Relaxed structures: Li2US3

One point defect at a time was put into Li2US3: Li vacancy (site 2 of 3); Li vacancy (site 3 of 3); S interstitial. The perfect cell has 36 atoms. In each cell the atoms and the lattice relaxed.

Li2US3 (C2/m), spin-polarized, relaxed in PBEsol:
{"group": "C2/m", "cell": {"a": 6.565, "b": 11.353, "c": 6.423, "beta": 109.89}, "sites": [["Li", "2a", 0, 0, 0], ["Li", "2d", 0, 0.5, 0.5], ["Li", "4h", 0, 0.1644, 0.5], ["S", "4i", 0.2467, 0.5, 0.2525], ["S", "8j", 0.2479, 0.3314, 0.7495], ["U", "4g", 0, 0.3334, 0]]}

A neutral Li vacancy (site 2 of 3) in Li2US3 (C2/m), 36-atom cell, spin-polarized, relaxed in PBEsol:
{"group": "C2/m", "cell": {"a": 12.206, "b": 11.428, "c": 10.603, "beta": 113.81}, "sites": [["Li", "2c", 0, 0, 0.5], ["Li", "4g", 0, 0.3365, 0], ["Li", "4i", 0.1688, 0.5, 0.3334], ["Li", "4i", 0.172, 0.5, 0.8363], ["Li", "8j", 0.1672, 0.1642, 0.331], ["S", "4i", 0.0022, 0, 0.2546], ["S", "4i", 0.166, 0.5, 0.5799], ["S", "4i", 0.171, 0.5, 0.0876], ["S", "8j", 0.002, 0.3319, 0.2516], ["S", "8j", 0.1673, 0.1707, 0.5858], ["S", "8j", 0.1695, 0.1756, 0.0832], ["U", "4h", 0, 0.3337, 0.5], ["U", "8j", 0.1615, 0.1648, 0.8329]]}

A neutral Li vacancy (site 3 of 3) in Li2US3 (C2/m), 36-atom cell, spin-polarized, relaxed in PBEsol:
35
Lattice="1.0948 -5.6916 6.0005 1.0948 5.6916 6.0005 -8.8109 0 6.0075" pbc="T T T"
Li -1.081 -1.872 2.987
Li -1.093 1.868 2.999
S -0.029 -3.75 4.499
S -6.524 0.031 4.513
S 0.035 -0.019 4.489
S -0.063 3.756 4.508
U -2.207 -3.784 6.003
U 1.1 -1.906 6.039
Li -2.207 0.015 6.003
U -5.527 1.91 6.055
S -1.148 -5.68 7.52
S -4.385 -3.75 7.506
S -1.101 -1.918 7.512
S -4.45 -0.019 7.516
S -1.067 1.94 7.475
S -4.351 3.756 7.497
Li -3.334 -1.872 9.018
Li -6.613 -0.001 9.007
Li 0.011 0.008 9.001
Li -3.321 1.868 9.006
S -2.253 -3.751 10.531
S -5.542 -1.931 10.53
S -2.171 0.012 10.486
S -5.491 1.861 10.543
S -2.219 3.774 10.494
U -1.112 -1.879 12.003
U -7.698 1.91 11.958
U -4.419 3.785 11.967
Li -4.457 0.007 12.054
S -6.639 -3.831 13.471
S -6.701 0.031 13.5
S -6.588 3.76 13.483
Li -2.236 0.008 15.006
Li -5.518 1.837 15.007
Li -6.579 0.007 17.96

A neutral S interstitial in Li2US3 (C2/m), 36-atom cell, spin-polarized, relaxed in PBEsol:
37
Lattice="1.1437 -5.8956 6.026 1.1437 5.8956 6.026 -8.7335 0 5.9487" pbc="T T T"
Li -4.172 0 3.081
S 0.03 0 4.371
U 1.089 -1.891 5.872
Li -2.108 0 5.893
U 1.089 1.891 5.872
U -5.571 -1.821 6.109
U -5.571 1.821 6.109
S -7.09 0 7.288
S -1.052 -2.014 7.424
S -4.01 0 7.396
S -1.052 2.014 7.424
S -4.338 -3.816 7.452
S -4.338 3.816 7.452
Li 0.052 -3.851 8.93
Li 0.052 3.851 8.93
Li -3.179 -1.993 8.982
Li 0.041 0 8.954
Li -3.179 1.993 8.982
Li -5.82 0 9.257
S -2.18 -3.834 10.548
S -5.394 -2.129 10.488
S -2.1 0 10.541
S -5.394 2.129 10.488
S -2.18 3.834 10.548
S 1.155 -1.948 10.567
S 1.155 1.948 10.567
U -1.057 -1.973 12.007
Li 1.99 0 11.96
U -1.057 1.973 12.007
Li -4.252 0 12.118
S -6.589 0 13.332
S -0.008 0 13.493
S -6.529 -3.245 13.592
S -6.529 3.245 13.592
Li -5.268 -1.742 15.021
Li -5.268 1.742 15.021
S -3.984 0 16.289
